Relaxed structures: Ga2AlP2Sb

In Ga2AlP2Sb, every Al atom was replaced by B or In. Each began in the structure of Ga2AlP2Sb, and the atoms and the lattice relaxed within its symmetry.

Ga2AlP2Sb (P3m1), relaxed in RPBE (GPAW):
{"group": "P3m1", "cell": {"a": 4.096, "c": 10.107}, "sites": [["Al", "1a", 0, 0, 0.0201], ["Ga", "1b", "1/3", "2/3", 0.6461], ["Ga", "1c", "2/3", "1/3", 0.3328], ["P", "1b", "1/3", "2/3", 0.4074], ["P", "1c", "2/3", "1/3", 0.0911], ["Sb", "1a", 0, 0, 0.7525]]}

Ga2AlP2Sb (P3m1), relaxed in LDA (SIESTA):
{"group": "P3m1", "cell": {"a": 3.988, "c": 9.821}, "sites": [["Al", "1a", 0, 0, 0.0205], ["Ga", "1b", "1/3", "2/3", 0.6446], ["Ga", "1c", "2/3", "1/3", 0.3338], ["P", "1b", "1/3", "2/3", 0.407], ["P", "1c", "2/3", "1/3", 0.0925], ["Sb", "1a", 0, 0, 0.7517]]}

Ga2BP2Sb (P3m1), relaxed in RPBE (GPAW):
{"group": "P3m1", "cell": {"a": 3.883, "c": 9.727}, "sites": [["B", "1a", 0, 0, 0.0166], ["Ga", "1b", "1/3", "2/3", 0.6527], ["Ga", "1c", "2/3", "1/3", 0.3206], ["P", "1b", "1/3", "2/3", 0.408], ["P", "1c", "2/3", "1/3", 0.0724], ["Sb", "1a", 0, 0, 0.7798]]}

Ga2InP2Sb (P3m1), relaxed in PBE (VASP):
{"group": "P3m1", "cell": {"a": 4.17, "c": 10.226}, "sites": [["Ga", "1b", "1/3", "2/3", 0.6404], ["Ga", "1c", "2/3", "1/3", 0.3388], ["In", "1a", 0, 0, 0.0183], ["P", "1b", "1/3", "2/3", 0.4078], ["P", "1c", "2/3", "1/3", 0.1052], ["Sb", "1a", 0, 0, 0.7395]]}

Ga2InP2Sb (P3m1), relaxed in RPBE (GPAW):
{"group": "P3m1", "cell": {"a": 4.214, "c": 10.341}, "sites": [["Ga", "1b", "1/3", "2/3", 0.642], ["Ga", "1c", "2/3", "1/3", 0.3383], ["In", "1a", 0, 0, 0.0181], ["P", "1b", "1/3", "2/3", 0.408], ["P", "1c", "2/3", "1/3", 0.1037], ["Sb", "1a", 0, 0, 0.74]]}

Ga2InP2Sb (P3m1), relaxed in r2SCAN (VASP):
{"group": "P3m1", "cell": {"a": 4.124, "c": 10.117}, "sites": [["Ga", "1b", "1/3", "2/3", 0.6408], ["Ga", "1c", "2/3", "1/3", 0.3387], ["In", "1a", 0, 0, 0.0179], ["P", "1b", "1/3", "2/3", 0.408], ["P", "1c", "2/3", "1/3", 0.1054], ["Sb", "1a", 0, 0, 0.7392]]}

Ga2InP2Sb (P3m1), relaxed in LDA (SIESTA):
{"group": "P3m1", "cell": {"a": 4.087, "c": 10.025}, "sites": [["Ga", "1b", "1/3", "2/3", 0.6411], ["Ga", "1c", "2/3", "1/3", 0.3392], ["In", "1a", 0, 0, 0.0175], ["P", "1b", "1/3", "2/3", 0.4075], ["P", "1c", "2/3", "1/3", 0.1048], ["Sb", "1a", 0, 0, 0.7399]]}
